Relaxed structures: RhNiAgAl3

In RhNiAgAl3, every Al atom was replaced by Ti, Ru, In or Ir. Each began in the structure of RhNiAgAl3, and the atoms and the lattice relaxed within its symmetry.

RhNiAgAl3 (Amm2), relaxed in PBEsol (VASP):
{"group": "Amm2", "cell": {"a": 2.965, "b": 4.267, "c": 12.844}, "sites": [["Ag", "2b", 0.5, 0, 0.503], ["Al", "2a", 0, 0, 0.3252], ["Al", "2a", 0, 0, 0.6819], ["Al", "2a", 0, 0, 0.9926], ["Ni", "2b", 0.5, 0, 0.8352], ["Rh", "2b", 0.5, 0, 0.162]]}

RhNiAgAl3 (Amm2), relaxed in BEEF-vdW (VASP):
{"group": "Amm2", "cell": {"a": 3.009, "b": 4.328, "c": 13.032}, "sites": [["Ag", "2b", 0.5, 0, 0.5026], ["Al", "2a", 0, 0, 0.3242], ["Al", "2a", 0, 0, 0.6831], ["Al", "2a", 0, 0, 0.9925], ["Ni", "2b", 0.5, 0, 0.836], ["Rh", "2b", 0.5, 0, 0.1616]]}

RhNiAgTi3 (Amm2), unstable to distortion according to a learned potential, relaxed in PBEsol (VASP):
{"group": "Amm2", "cell": {"a": 2.902, "b": 4.533, "c": 13.39}, "sites": [["Ag", "2b", 0.5, 0, 0.5062], ["Ni", "2b", 0.5, 0, 0.842], ["Rh", "2b", 0.5, 0, 0.1549], ["Ti", "2a", 0, 0, 0.3226], ["Ti", "2a", 0, 0, 0.6841], ["Ti", "2a", 0, 0, 0.9903]]}

RhNiAgTi3 (Amm2), unstable to distortion according to a learned potential, relaxed in BEEF-vdW (VASP):
{"group": "Amm2", "cell": {"a": 2.954, "b": 4.615, "c": 13.597}, "sites": [["Ag", "2b", 0.5, 0, 0.5053], ["Ni", "2b", 0.5, 0, 0.8418], ["Rh", "2b", 0.5, 0, 0.1557], ["Ti", "2a", 0, 0, 0.3221], ["Ti", "2a", 0, 0, 0.6843], ["Ti", "2a", 0, 0, 0.9908]]}

RhNiAgRu3 (Amm2), unstable to distortion according to a learned potential, relaxed in PBEsol (VASP):
{"group": "Amm2", "cell": {"a": 2.689, "b": 4.425, "c": 13.713}, "sites": [["Ag", "2b", 0.5, 0, 0.5113], ["Ni", "2b", 0.5, 0, 0.8374], ["Rh", "2b", 0.5, 0, 0.1527], ["Ru", "2a", 0, 0, 0.3232], ["Ru", "2a", 0, 0, 0.6909], ["Ru", "2a", 0, 0, 0.9844]]}

RhNiAgRu3 (Amm2), unstable to distortion according to a learned potential, relaxed in BEEF-vdW (VASP):
{"group": "Amm2", "cell": {"a": 2.737, "b": 4.513, "c": 13.994}, "sites": [["Ag", "2b", 0.5, 0, 0.511], ["Ni", "2b", 0.5, 0, 0.8379], ["Rh", "2b", 0.5, 0, 0.1529], ["Ru", "2a", 0, 0, 0.322], ["Ru", "2a", 0, 0, 0.6915], ["Ru", "2a", 0, 0, 0.9847]]}

RhNiAgIn3 (Amm2), relaxed in PBEsol (VASP):
{"group": "Amm2", "cell": {"a": 3.206, "b": 4.555, "c": 13.756}, "sites": [["Ag", "2b", 0.5, 0, 0.5053], ["In", "2a", 0, 0, 0.3256], ["In", "2a", 0, 0, 0.6808], ["In", "2a", 0, 0, 0.9929], ["Ni", "2b", 0.5, 0, 0.839], ["Rh", "2b", 0.5, 0, 0.1565]]}

RhNiAgIn3 (Amm2), relaxed in BEEF-vdW (VASP):
{"group": "Amm2", "cell": {"a": 3.293, "b": 4.673, "c": 14.081}, "sites": [["Ag", "2b", 0.5, 0, 0.5046], ["In", "2a", 0, 0, 0.3246], ["In", "2a", 0, 0, 0.681], ["In", "2a", 0, 0, 0.9936], ["Ni", "2b", 0.5, 0, 0.8399], ["Rh", "2b", 0.5, 0, 0.1562]]}

RhNiAgIr3 (Amm2), unstable to distortion according to a learned potential, relaxed in PBEsol (VASP):
{"group": "Amm2", "cell": {"a": 2.716, "b": 4.457, "c": 13.837}, "sites": [["Ag", "2b", 0.5, 0, 0.5079], ["Ir", "2a", 0, 0, 0.3215], ["Ir", "2a", 0, 0, 0.6906], ["Ir", "2a", 0, 0, 0.9873], ["Ni", "2b", 0.5, 0, 0.8393], ["Rh", "2b", 0.5, 0, 0.1534]]}

RhNiAgIr3 (Amm2), unstable to distortion according to a learned potential, relaxed in BEEF-vdW (VASP):
{"group": "Amm2", "cell": {"a": 2.759, "b": 4.544, "c": 14.134}, "sites": [["Ag", "2b", 0.5, 0, 0.5077], ["Ir", "2a", 0, 0, 0.32], ["Ir", "2a", 0, 0, 0.6915], ["Ir", "2a", 0, 0, 0.9876], ["Ni", "2b", 0.5, 0, 0.84], ["Rh", "2b", 0.5, 0, 0.1532]]}

RhNiAgTi3 (Amm2), held on the lattice of RhNiAgAl3, relaxed in r2SCAN (VASP):
{"group": "Amm2", "cell": {"a": 2.969, "b": 4.276, "c": 12.873}, "sites": [["Ag", "2b", 0.5, 0, 0.5129], ["Ni", "2b", 0.5, 0, 0.8286], ["Rh", "2b", 0.5, 0, 0.1618], ["Ti", "2a", 0, 0, 0.3312], ["Ti", "2a", 0, 0, 0.6818], ["Ti", "2a", 0, 0, 0.9837]]}

RhNiAgTi3 (Amm2), held on the lattice of RhNiAgAl3, relaxed in PBEsol (VASP):
{"group": "Amm2", "cell": {"a": 2.965, "b": 4.267, "c": 12.844}, "sites": [["Ag", "2b", 0.5, 0, 0.5123], ["Ni", "2b", 0.5, 0, 0.8309], ["Rh", "2b", 0.5, 0, 0.1602], ["Ti", "2a", 0, 0, 0.33], ["Ti", "2a", 0, 0, 0.6826], ["Ti", "2a", 0, 0, 0.9839]]}

RhNiAgTi3 (Amm2), held on the lattice of RhNiAgAl3, relaxed in BEEF-vdW (VASP):
{"group": "Amm2", "cell": {"a": 3.009, "b": 4.328, "c": 13.031}, "sites": [["Ag", "2b", 0.5, 0, 0.5101], ["Ni", "2b", 0.5, 0, 0.834], ["Rh", "2b", 0.5, 0, 0.1594], ["Ti", "2a", 0, 0, 0.3282], ["Ti", "2a", 0, 0, 0.6829], ["Ti", "2a", 0, 0, 0.9853]]}
